Relaxed structures: Y2Sc2Se3S

Biaxial strain was applied to Y2Sc2Se3S in the (001) plane. Positive strain is tensile. Indices refer to the conventional cell of the ordered crystal (Pm). On the hexagonal axes of the simpler crystal in which S and Se aren't told apart, (001) is of the type {0001}. The atoms and the rest of the lattice relaxed, so that the only stress is the imposed one.

Y2Sc2Se3S (Pm), relaxed in mBEEF (VASP):
{"group": "Pm", "cell": {"a": 6.701, "b": 3.861, "c": 7.092, "beta": 108.32}, "sites": [["S", "1b", 0.083, 0.5, 0.7442], ["Sc", "1a", 0.1672, 0, 0.5377], ["Sc", "1b", 0.6955, 0.5, 0.535], ["Se", "1a", 0.5783, 0, 0.7372], ["Se", "1a", 0.7601, 0, 0.2771], ["Se", "1b", 0.2584, 0.5, 0.2853], ["Y", "1a", 0.0032, 0, 0.991], ["Y", "1b", 0.4888, 0.5, 0.9956]]}

Y2Sc2Se3S (Pm), relaxed in r2SCAN+rVV10 (our DFT code):
{"group": "Pm", "cell": {"a": 6.647, "b": 3.824, "c": 7.075, "beta": 108.33}, "sites": [["S", "1b", 0.0814, 0.5, 0.7436], ["Sc", "1a", 0.167, 0, 0.5393], ["Sc", "1b", 0.692, 0.5, 0.5331], ["Se", "1a", 0.5789, 0, 0.7372], ["Se", "1a", 0.7611, 0, 0.277], ["Se", "1b", 0.2597, 0.5, 0.2857], ["Y", "1a", 0.0044, 0, 0.9918], ["Y", "1b", 0.49, 0.5, 0.9955]]}

Y2Sc2Se3S (Pm), relaxed in HISS (our DFT code):
{"group": "Pm", "cell": {"a": 6.645, "b": 3.826, "c": 7.052, "beta": 108.36}, "sites": [["S", "1b", 0.0808, 0.5, 0.7417], ["Sc", "1a", 0.1678, 0, 0.5404], ["Sc", "1b", 0.6915, 0.5, 0.5344], ["Se", "1a", 0.5785, 0, 0.7363], ["Se", "1a", 0.7616, 0, 0.2781], ["Se", "1b", 0.2598, 0.5, 0.2861], ["Y", "1a", 0.0044, 0, 0.991], ["Y", "1b", 0.4901, 0.5, 0.9952]]}

Y2Sc2Se3S (Pm), relaxed in LDA (SIESTA):
{"group": "Pm", "cell": {"a": 6.536, "b": 3.751, "c": 6.978, "beta": 108.32}, "sites": [["S", "1b", 0.0824, 0.5, 0.7467], ["Sc", "1a", 0.164, 0, 0.5398], ["Sc", "1b", 0.6954, 0.5, 0.5322], ["Se", "1a", 0.5784, 0, 0.7368], ["Se", "1a", 0.7604, 0, 0.2746], ["Se", "1b", 0.2605, 0.5, 0.2873], ["Y", "1a", 0.0048, 0, 0.9911], ["Y", "1b", 0.4884, 0.5, 0.9949]]}

Y2Sc2Se3S (Pm), -1% biaxial strain in the (001) plane, relaxed in r2SCAN (our DFT code):
{"group": "Pm", "cell": {"a": 6.608, "b": 3.801, "c": 7.14, "beta": 108.05}, "sites": [["S", "1b", 0.0813, 0.5, 0.7438], ["Sc", "1a", 0.1667, 0, 0.5382], ["Sc", "1b", 0.6915, 0.5, 0.5319], ["Se", "1a", 0.5792, 0, 0.738], ["Se", "1a", 0.7611, 0, 0.2772], ["Se", "1b", 0.2598, 0.5, 0.2858], ["Y", "1a", 0.0047, 0, 0.9923], ["Y", "1b", 0.49, 0.5, 0.996]]}

Y2Sc2Se3S (Pm), -1% biaxial strain in the (001) plane, relaxed in PBEsol (our DFT code):
{"group": "Pm", "cell": {"a": 6.52, "b": 3.747, "c": 7.067, "beta": 108.0}, "sites": [["S", "1b", 0.0823, 0.5, 0.7465], ["Sc", "1a", 0.1653, 0, 0.5379], ["Sc", "1b", 0.6927, 0.5, 0.5313], ["Se", "1a", 0.5791, 0, 0.7387], ["Se", "1a", 0.7605, 0, 0.2752], ["Se", "1b", 0.26, 0.5, 0.2858], ["Y", "1a", 0.0044, 0, 0.9922], ["Y", "1b", 0.49, 0.5, 0.9957]]}

Y2Sc2Se3S (Pm), -1% biaxial strain in the (001) plane, relaxed in HISS (our DFT code):
{"group": "Pm", "cell": {"a": 6.578, "b": 3.787, "c": 7.097, "beta": 108.05}, "sites": [["S", "1b", 0.0807, 0.5, 0.7421], ["Sc", "1a", 0.1676, 0, 0.5391], ["Sc", "1b", 0.6906, 0.5, 0.5328], ["Se", "1a", 0.5789, 0, 0.7371], ["Se", "1a", 0.7616, 0, 0.2782], ["Se", "1b", 0.2601, 0.5, 0.2866], ["Y", "1a", 0.0046, 0, 0.9917], ["Y", "1b", 0.4903, 0.5, 0.9957]]}

Y2Sc2Se3S (Pm), -1% biaxial strain in the (001) plane, relaxed in LDA (SIESTA):
{"group": "Pm", "cell": {"a": 6.471, "b": 3.714, "c": 7.027, "beta": 108.0}, "sites": [["S", "1b", 0.0823, 0.5, 0.7468], ["Sc", "1a", 0.164, 0, 0.5387], ["Sc", "1b", 0.6944, 0.5, 0.5309], ["Se", "1a", 0.5789, 0, 0.7378], ["Se", "1a", 0.7603, 0, 0.2745], ["Se", "1b", 0.2607, 0.5, 0.2874], ["Y", "1a", 0.0051, 0, 0.9918], ["Y", "1b", 0.4886, 0.5, 0.9954]]}

Y2Sc2Se3S (Pm), -2% biaxial strain in the (001) plane, relaxed in r2SCAN (our DFT code):
{"group": "Pm", "cell": {"a": 6.541, "b": 3.762, "c": 7.188, "beta": 107.74}, "sites": [["S", "1b", 0.0812, 0.5, 0.7441], ["Sc", "1a", 0.1665, 0, 0.5369], ["Sc", "1b", 0.6905, 0.5, 0.5304], ["Se", "1a", 0.5796, 0, 0.7387], ["Se", "1a", 0.7611, 0, 0.2772], ["Se", "1b", 0.2601, 0.5, 0.2862], ["Y", "1a", 0.005, 0, 0.9931], ["Y", "1b", 0.4904, 0.5, 0.9966]]}

Y2Sc2Se3S (Pm), -2% biaxial strain in the (001) plane, relaxed in PBEsol (our DFT code):
{"group": "Pm", "cell": {"a": 6.454, "b": 3.709, "c": 7.117, "beta": 107.68}, "sites": [["S", "1b", 0.0822, 0.5, 0.7466], ["Sc", "1a", 0.1652, 0, 0.5367], ["Sc", "1b", 0.6917, 0.5, 0.53], ["Se", "1a", 0.5795, 0, 0.7395], ["Se", "1a", 0.7605, 0, 0.2753], ["Se", "1b", 0.2602, 0.5, 0.2859], ["Y", "1a", 0.0046, 0, 0.9929], ["Y", "1b", 0.4903, 0.5, 0.9963]]}

Y2Sc2Se3S (Pm), -2% biaxial strain in the (001) plane, relaxed in HISS (our DFT code):
{"group": "Pm", "cell": {"a": 6.512, "b": 3.749, "c": 7.145, "beta": 107.74}, "sites": [["S", "1b", 0.0806, 0.5, 0.7423], ["Sc", "1a", 0.1675, 0, 0.5378], ["Sc", "1b", 0.6896, 0.5, 0.5313], ["Se", "1a", 0.5793, 0, 0.7379], ["Se", "1a", 0.7617, 0, 0.2783], ["Se", "1b", 0.2604, 0.5, 0.287], ["Y", "1a", 0.0048, 0, 0.9924], ["Y", "1b", 0.4906, 0.5, 0.9962]]}

Y2Sc2Se3S (Pm), -2% biaxial strain in the (001) plane, relaxed in LDA (SIESTA):
{"group": "Pm", "cell": {"a": 6.406, "b": 3.676, "c": 7.078, "beta": 107.68}, "sites": [["S", "1b", 0.0822, 0.5, 0.7469], ["Sc", "1a", 0.164, 0, 0.5376], ["Sc", "1b", 0.6935, 0.5, 0.5297], ["Se", "1a", 0.5793, 0, 0.7386], ["Se", "1a", 0.7603, 0, 0.2745], ["Se", "1b", 0.2609, 0.5, 0.2874], ["Y", "1a", 0.0053, 0, 0.9925], ["Y", "1b", 0.489, 0.5, 0.996]]}

Y2Sc2Se3S (Pm), -3% biaxial strain in the (001) plane, relaxed in r2SCAN (our DFT code):
{"group": "Pm", "cell": {"a": 6.474, "b": 3.724, "c": 7.239, "beta": 107.42}, "sites": [["S", "1b", 0.0811, 0.5, 0.7442], ["Sc", "1a", 0.1664, 0, 0.5356], ["Sc", "1b", 0.6896, 0.5, 0.529], ["Se", "1a", 0.5799, 0, 0.7393], ["Se", "1a", 0.7611, 0, 0.2774], ["Se", "1b", 0.2604, 0.5, 0.2865], ["Y", "1a", 0.0051, 0, 0.9939], ["Y", "1b", 0.4908, 0.5, 0.9973]]}

Y2Sc2Se3S (Pm), -3% biaxial strain in the (001) plane, relaxed in PBEsol (our DFT code):
{"group": "Pm", "cell": {"a": 6.388, "b": 3.671, "c": 7.17, "beta": 107.37}, "sites": [["S", "1b", 0.0821, 0.5, 0.7467], ["Sc", "1a", 0.1653, 0, 0.5356], ["Sc", "1b", 0.6907, 0.5, 0.5287], ["Se", "1a", 0.5798, 0, 0.7402], ["Se", "1a", 0.7605, 0, 0.2754], ["Se", "1b", 0.2604, 0.5, 0.286], ["Y", "1a", 0.0048, 0, 0.9936], ["Y", "1b", 0.4908, 0.5, 0.997]]}

Y2Sc2Se3S (Pm), -3% biaxial strain in the (001) plane, relaxed in mBEEF (VASP):
{"group": "Pm", "cell": {"a": 6.5, "b": 3.745, "c": 7.242, "beta": 107.47}, "sites": [["S", "1b", 0.0818, 0.5, 0.7444], ["Sc", "1a", 0.1673, 0, 0.5336], ["Sc", "1b", 0.6893, 0.5, 0.5294], ["Se", "1a", 0.5797, 0, 0.7404], ["Se", "1a", 0.7608, 0, 0.2778], ["Se", "1b", 0.26, 0.5, 0.2863], ["Y", "1a", 0.0047, 0, 0.9935], ["Y", "1b", 0.4907, 0.5, 0.9978]]}

Y2Sc2Se3S (Pm), -3% biaxial strain in the (001) plane, relaxed in r2SCAN+rVV10 (our DFT code):
{"group": "Pm", "cell": {"a": 6.447, "b": 3.709, "c": 7.22, "beta": 107.39}, "sites": [["S", "1b", 0.0812, 0.5, 0.7443], ["Sc", "1a", 0.1665, 0, 0.5354], ["Sc", "1b", 0.6893, 0.5, 0.5288], ["Se", "1a", 0.5799, 0, 0.7394], ["Se", "1a", 0.761, 0, 0.2772], ["Se", "1b", 0.2605, 0.5, 0.2866], ["Y", "1a", 0.005, 0, 0.994], ["Y", "1b", 0.4911, 0.5, 0.9974]]}

Y2Sc2Se3S (Pm), -3% biaxial strain in the (001) plane, relaxed in HISS (our DFT code):
{"group": "Pm", "cell": {"a": 6.445, "b": 3.711, "c": 7.194, "beta": 107.42}, "sites": [["S", "1b", 0.0804, 0.5, 0.7425], ["Sc", "1a", 0.1674, 0, 0.5366], ["Sc", "1b", 0.6886, 0.5, 0.5298], ["Se", "1a", 0.5796, 0, 0.7387], ["Se", "1a", 0.7617, 0, 0.2784], ["Se", "1b", 0.2607, 0.5, 0.2873], ["Y", "1a", 0.0049, 0, 0.9931], ["Y", "1b", 0.4909, 0.5, 0.9968]]}

Y2Sc2Se3S (Pm), -3% biaxial strain in the (001) plane, relaxed in HSE06 (our DFT code):
{"group": "Pm", "cell": {"a": 6.451, "b": 3.713, "c": 7.2, "beta": 107.43}, "sites": [["S", "1b", 0.0812, 0.5, 0.7441], ["Sc", "1a", 0.1666, 0, 0.5367], ["Sc", "1b", 0.6897, 0.5, 0.5301], ["Se", "1a", 0.5796, 0, 0.7392], ["Se", "1a", 0.7613, 0, 0.2773], ["Se", "1b", 0.2605, 0.5, 0.2867], ["Y", "1a", 0.0048, 0, 0.9927], ["Y", "1b", 0.4907, 0.5, 0.9965]]}

Y2Sc2Se3S (Pm), -3% biaxial strain in the (001) plane, relaxed in LDA (SIESTA):
{"group": "Pm", "cell": {"a": 6.34, "b": 3.639, "c": 7.132, "beta": 107.36}, "sites": [["S", "1b", 0.0821, 0.5, 0.747], ["Sc", "1a", 0.1641, 0, 0.5364], ["Sc", "1b", 0.6925, 0.5, 0.5286], ["Se", "1a", 0.5796, 0, 0.7394], ["Se", "1a", 0.7603, 0, 0.2746], ["Se", "1b", 0.2611, 0.5, 0.2873], ["Y", "1a", 0.0053, 0, 0.9932], ["Y", "1b", 0.4895, 0.5, 0.9968]]}

Y2Sc2Se3S (Pm), -3% biaxial strain in the (001) plane, other dimensions held, relaxed in r2SCAN (our DFT code):
{"group": "Pm", "cell": {"a": 6.474, "b": 3.724, "c": 7.073, "beta": 107.84}, "sites": [["S", "1b", 0.0814, 0.5, 0.7445], ["Sc", "1a", 0.1665, 0, 0.537], ["Sc", "1b", 0.6904, 0.5, 0.5303], ["Se", "1a", 0.5795, 0, 0.7386], ["Se", "1a", 0.7609, 0, 0.2766], ["Se", "1b", 0.2603, 0.5, 0.2865], ["Y", "1a", 0.0048, 0, 0.9932], ["Y", "1b", 0.4905, 0.5, 0.9965]]}

Y2Sc2Se3S (Pm), -3% biaxial strain in the (001) plane, other dimensions held, relaxed in PBEsol (our DFT code):
{"group": "Pm", "cell": {"a": 6.388, "b": 3.671, "c": 6.999, "beta": 107.8}, "sites": [["S", "1b", 0.0823, 0.5, 0.7468], ["Sc", "1a", 0.1653, 0, 0.5368], ["Sc", "1b", 0.6915, 0.5, 0.5299], ["Se", "1a", 0.5794, 0, 0.7393], ["Se", "1a", 0.7604, 0, 0.2749], ["Se", "1b", 0.2605, 0.5, 0.2864], ["Y", "1a", 0.0045, 0, 0.9931], ["Y", "1b", 0.4905, 0.5, 0.9962]]}

Y2Sc2Se3S (Pm), -3% biaxial strain in the (001) plane, other dimensions held, relaxed in HISS (our DFT code):
{"group": "Pm", "cell": {"a": 6.445, "b": 3.711, "c": 7.032, "beta": 107.84}, "sites": [["S", "1b", 0.0809, 0.5, 0.7431], ["Sc", "1a", 0.1674, 0, 0.5379], ["Sc", "1b", 0.6896, 0.5, 0.5312], ["Se", "1a", 0.5793, 0, 0.7381], ["Se", "1a", 0.7614, 0, 0.2774], ["Se", "1b", 0.2605, 0.5, 0.287], ["Y", "1a", 0.0046, 0, 0.9925], ["Y", "1b", 0.4907, 0.5, 0.9961]]}

Y2Sc2Se3S (Pm), -3% biaxial strain in the (001) plane, other dimensions held, relaxed in LDA (SIESTA):
{"group": "Pm", "cell": {"a": 6.34, "b": 3.639, "c": 6.957, "beta": 107.81}, "sites": [["S", "1b", 0.0822, 0.5, 0.7471], ["Sc", "1a", 0.1641, 0, 0.5377], ["Sc", "1b", 0.6934, 0.5, 0.5297], ["Se", "1a", 0.5791, 0, 0.7382], ["Se", "1a", 0.7602, 0, 0.2742], ["Se", "1b", 0.2612, 0.5, 0.2878], ["Y", "1a", 0.0051, 0, 0.9927], ["Y", "1b", 0.4892, 0.5, 0.9959]]}
